Monoclinic SrPr2Mn3O9 from first principles

The starting structure is Materials Project mp-1218264.

VASP relaxed the atoms and the lattice in PBE+U, with PBE PAW potentials (O, Mn_pv, Sr_sv, Pr_3), a 520 eV cutoff, Gaussian smearing of 0.05 eV, U = 3.9 eV on Mn d and 5×5×2 k-points along the computed cell's own vectors. r2SCAN was run once at that geometry, with no U, from the same starting spins. The spins are collinear and spin–orbit coupling is left out, so no moment has an orbital part. An atom's moment is the part within a sphere round it, so the atoms' moments needn't add up to the cell's. In a test, such moments on V to Ni lay typically 0.2 to 0.4 μB from measured ordered moments. In a test, a search of spin orders like the one below ended with antiparallel spins for three in four known antiferromagnets, and with parallel ones for seven in eight ferromagnets.

Computing times, on virtual CPUs of a shared Intel Xeon server
Method | k-points | Work | Runs | Total CPU time
PBE+U (VASP) | 5×5×2 | 1 cell of 30 atoms, relaxed | 7 | 29 h
r2SCAN (VASP) | 5×5×2 | 1 cell of 30 atoms, fixed geometry | 1 | 2.4 h
A total includes any relaxation, mostly from another method's geometry, and further runs for band edges, spin states, other properties or references, whose cells and meshes can differ.

The 4f electrons of Pr are frozen in the core, as in Pr³⁺, so no computed moment includes theirs. By Hund's rules the free ion has 3.2 μB, from spin and orbit together, and a crystal's field can lower that. In a metal, r2SCAN tends to overstate moments. The PBE+U formation energy is against the pure elements, each relaxed by the same method but with no U on Mn. It includes the fitted corrections of Wang et al. (2021) that the Materials Project uses: −0.687 eV for each O and −1.668 eV for each Mn. In a test on known compounds, such values lay typically 0.05 eV per atom from measured enthalpies, and over 0.18 in one case of ten. It doesn't show whether the crystal is stable against other compounds.

The crystal is monoclinic, C2/c (No. 15), with a = 9.604 Å, b = 5.593 Å, c = 13.418 Å, β = 90.1°. These and the sites are of the conventional cell, and the computed one has 30 atoms.

Element | Site | Position | Spin moment in PBE+U, without the 4f electrons of Pr (μB) | Spin moment in r2SCAN, without the 4f electrons of Pr (μB)
O | 8f | 0.1169, 0.2647, 0.4284 | −0.06 | 0.00
O | 8f | 0.4456, 0.2754, 0.0864 | −0.06 | 0.00
O | 8f | 0.2745, 0.2545, 0.2610 | −0.06 | 0.01
O | 8f | 0.1685, 0.4278, 0.0799 | −0.06 | 0.00
O | 4e | 0, 0.0640, 1/4 | −0.07 | 0.01
Mn | 8f | 0.1668, 0.0053, 0.3324 | 3.75 | 3.54
Mn | 4b | 0, 1/2, 0 | 3.71 | 3.51
Sr | 4e | 0, 0.5105, 1/4 | 0.00 | 0.00
Pr | 8f | 0.1661, 0.0037, 0.5827 | 0.02 | 0.02

Net spin moment of the 30-atom cell, without the 4f electrons of Pr: PBE+U gives 22.00 μB, r2SCAN gives 22.00 μB
Formation energy: PBE+U gives −2.813 eV/atom
Volume: PBE+U gives 12.01 Å³ per atom

In PBE+U the state given has parallel spins, and no gap or one of under 0.1 eV. Its spins started with sizes of 5 μB on Mn. The crystal was first relaxed from a start with parallel spins, and two other patterns of signs were then tried at that geometry. The first state is the one given. The nearest other had antiparallel spins that don't cancel, with a net moment of 16.00 μB for this cell, and lay 115 meV per atom of Mn above it. An order that wasn't tried may lie lower. The relaxation kept the symmetry of the atoms and their starting spins. Any distortions of under 0.02 Å were then averaged out.